MnPd3Ni4 (Immm)

This crystal was derived from MnPd3Cu4 (Immm) by replacing Cu by Ni.

How was it computed?
We optimised the atoms and lattice with plane-wave r2SCAN in VASP, keeping the symmetry. We then ran BEEF-vdW (VASP) on the result. For comparison we relaxed it with PBEsol (VASP) and the machine-learned potential MACE-MPA-0.

Computing times, on virtual CPUs of a shared Intel Xeon server
Method | k-points | One run
r2SCAN (VASP) | 9×9×9 | 5.7 min on 16 CPUs
PBEsol (VASP) | 9×9×9 | 3 min on 8 CPUs
BEEF-vdW (VASP) | 9×9×9 | 4.4 min on 4 CPUs
MACE-MPA-0 | n/a | under 1 s on 1 CPU
One run is the wall time to compute the 8-atom cell from scratch, at fixed geometry with those k-points, plus any analysis of its bands, orbitals and charges, which differs between methods.

r2SCAN tends to overstate a metal's moments. The formation energy's elemental references include antiferromagnetic fcc Mn. BEEF-vdW is a GGA with nonlocal correlation for dispersion forces, fitted with surface chemistry in mind. The density of states is a broadened average over interpolated bands, and can be 20% or more from the value at the Fermi level itself. Bulk MnPd3Ni4 was computed with parallel spins. At its relaxed geometry under PBEsol, one antiparallel start ends about 50 meV per magnetic atom higher, and no other order was tried.

Where are the atoms?
{"space_group": "Immm (No. 71)", "abc_angstrom": [3.645, 3.745, 14.982], "angles": [90, 90, 90], "sites": [["Mn", "2a", 0, 0, 0], ["Ni", "4i", 0, 0, 0.2519], ["Ni", "4j", 0, 0.5, 0.135], ["Pd", "2c", 0, 0, 0.5], ["Pd", "4j", 0.5, 0, 0.1326]]}

What does the calculation predict?
Property | r2SCAN | PBEsol | MACE-MPA-0 | BEEF-vdW
Formation energy (eV/atom) | −0.128 | −0.035 | −0.060 | n/a
Spin moment per atom (μB) | 1.01 | 0.93 | n/a | 0.95
Volume per atom (Å³) | 12.78 | 12.40 | 13.09 | n/a
Bulk modulus (GPa) | n/a | n/a | 166 | n/a
Density of states at E_F (states/eV per atom) | 0.84 | 1.20 | n/a | 1.14

It has no band gap in r2SCAN, and the states at the Fermi level are mainly Ni d.

What is known of its stability?
At 0 K, MACE-MPA-0 finds no imaginary vibration in a supercell of 32 atoms.